InAlPSb (Pm)

The starting structure is that of AlP (F-43m), with 1/2 of the P replaced by Sb and 1/2 of the Al replaced by In in one ordered arrangement.

How was it computed?
The geometry is from LDA (VASP, 500 eV cutoff) under symmetry constraints. Values from the machine-learned potential PET-OMat-S follow a separate relaxation.

Computing times, on virtual CPUs of a shared server
Method | k-points | One run
LDA (VASP) | 4×6×4 | not given
MS2 (GPAW) | 4×6×4 | 3.2 min on 8 CPUs
PET-OMat-S | n/a | under 1 s on 1 CPU
One run is the wall time to compute the 8-atom cell from scratch, at fixed geometry with those k-points, plus any analysis of its bands, orbitals and charges, which differs between methods.

The formation energy's elemental references include orthorhombic P.

Where are the atoms?
The crystal is monoclinic (Pm). Its primitive cell in extended XYZ format, in Å:
8
Lattice="7.3043 0 -0.0098 0 4.2127 0 -2.444 0 6.8846" pbc="T T T"
Al 7.177 0 0.092
Al -1.077 2.106 3.35
P -0.096 0 2.549
P 2.526 0 6.055
In 1.317 2.106 6.784
In 2.296 0 3.521
Sb -1.315 2.106 5.99
Sb 3.738 2.106 2.605

Al has 2 P at 2.39 to 2.46 and 2 Sb at 2.60 to 2.65 Å; In has 2 P at 2.54 to 2.58 and 2 Sb at 2.71 to 2.75 Å.

What does the calculation predict?
Formation energy (eV/atom): LDA gives −0.185, PET-OMat-S gives −0.202
Bulk modulus (GPa): LDA gives 63, PET-OMat-S gives 53
Shear modulus (GPa): LDA gives 31, PET-OMat-S gives 28

What is known of its stability?
At 0 K, LDA finds no imaginary vibration at the zone centre.